Relaxed structures: Zr2Ti4GeAs2

Biaxial strain was applied to Zr2Ti4GeAs2 in the (001) plane. Positive strain is tensile. Indices refer to the conventional cell of the ordered crystal (Amm2). On the hexagonal axes of the simpler crystal in which Ti and Zr aren't told apart, (001) is of the type {11-20}. The atoms and the rest of the lattice relaxed, so that the only stress is the imposed one.

Zr2Ti4GeAs2 (Amm2), +1% biaxial strain in the (001) plane, relaxed in r2SCAN (VASP):
{"group": "Amm2", "cell": {"a": 3.731, "b": 12.422, "c": 6.972}, "sites": [["As", "4e", 0.5, 0.1641, 0.4913], ["Ge", "2a", 0, 0, 0.0201], ["Ti", "2a", 0, 0, 0.5839], ["Ti", "2b", 0.5, 0, 0.2628], ["Ti", "4d", 0, 0.2015, 0.2029], ["Zr", "4e", 0.5, 0.1282, 0.8725]]}

Zr2Ti4GeAs2 (Amm2), +1% biaxial strain in the (001) plane, relaxed in PBEsol (GPAW):
{"group": "Amm2", "cell": {"a": 3.667, "b": 12.351, "c": 6.92}, "sites": [["As", "4e", 0.5, 0.1654, 0.4907], ["Ge", "2a", 0, 0, 0.023], ["Ti", "2a", 0, 0, 0.583], ["Ti", "2b", 0.5, 0, 0.2669], ["Ti", "4d", 0, 0.2026, 0.2017], ["Zr", "4e", 0.5, 0.1277, 0.8712]]}

Zr2Ti4GeAs2 (Amm2), +2% biaxial strain in the (001) plane, relaxed in r2SCAN (VASP):
{"group": "Amm2", "cell": {"a": 3.768, "b": 12.545, "c": 6.916}, "sites": [["As", "4e", 0.5, 0.1651, 0.49], ["Ge", "2a", 0, 0, 0.0206], ["Ti", "2a", 0, 0, 0.584], ["Ti", "2b", 0.5, 0, 0.2643], ["Ti", "4d", 0, 0.2016, 0.2022], ["Zr", "4e", 0.5, 0.1275, 0.8734]]}

Zr2Ti4GeAs2 (Amm2), +2% biaxial strain in the (001) plane, relaxed in PBEsol (GPAW):
{"group": "Amm2", "cell": {"a": 3.703, "b": 12.473, "c": 6.86}, "sites": [["As", "4e", 0.5, 0.1665, 0.4893], ["Ge", "2a", 0, 0, 0.0233], ["Ti", "2a", 0, 0, 0.5835], ["Ti", "2b", 0.5, 0, 0.2684], ["Ti", "4d", 0, 0.2025, 0.201], ["Zr", "4e", 0.5, 0.127, 0.8721]]}

Zr2Ti4GeAs2 (Amm2), +3% biaxial strain in the (001) plane, relaxed in r2SCAN (VASP):
{"group": "Amm2", "cell": {"a": 3.805, "b": 12.668, "c": 6.861}, "sites": [["As", "4e", 0.5, 0.1666, 0.4885], ["Ge", "2a", 0, 0, 0.022], ["Ti", "2a", 0, 0, 0.5839], ["Ti", "2b", 0.5, 0, 0.2666], ["Ti", "4d", 0, 0.2016, 0.2015], ["Zr", "4e", 0.5, 0.1264, 0.8738]]}

Zr2Ti4GeAs2 (Amm2), +3% biaxial strain in the (001) plane, relaxed in PBEsol (GPAW):
{"group": "Amm2", "cell": {"a": 3.74, "b": 12.596, "c": 6.799}, "sites": [["As", "4e", 0.5, 0.1681, 0.4876], ["Ge", "2a", 0, 0, 0.0251], ["Ti", "2a", 0, 0, 0.5838], ["Ti", "2b", 0.5, 0, 0.2711], ["Ti", "4d", 0, 0.2027, 0.2], ["Zr", "4e", 0.5, 0.1257, 0.8724]]}

Zr2Ti4GeAs2 (Amm2), +3% biaxial strain in the (001) plane, other dimensions held, relaxed in r2SCAN (VASP):
{"group": "Amm2", "cell": {"a": 3.805, "b": 12.668, "c": 7.029}, "sites": [["As", "4e", 0.5, 0.1644, 0.4907], ["Ge", "2a", 0, 0, 0.019], ["Ti", "2a", 0, 0, 0.5841], ["Ti", "2b", 0.5, 0, 0.2623], ["Ti", "4d", 0, 0.2007, 0.2031], ["Zr", "4e", 0.5, 0.1278, 0.8734]]}

Zr2Ti4GeAs2 (Amm2), +3% biaxial strain in the (001) plane, other dimensions held, relaxed in PBEsol (GPAW):
{"group": "Amm2", "cell": {"a": 3.74, "b": 12.596, "c": 6.983}, "sites": [["As", "4e", 0.5, 0.1656, 0.4903], ["Ge", "2a", 0, 0, 0.0214], ["Ti", "2a", 0, 0, 0.5837], ["Ti", "2b", 0.5, 0, 0.2659], ["Ti", "4d", 0, 0.2018, 0.202], ["Zr", "4e", 0.5, 0.1275, 0.8723]]}
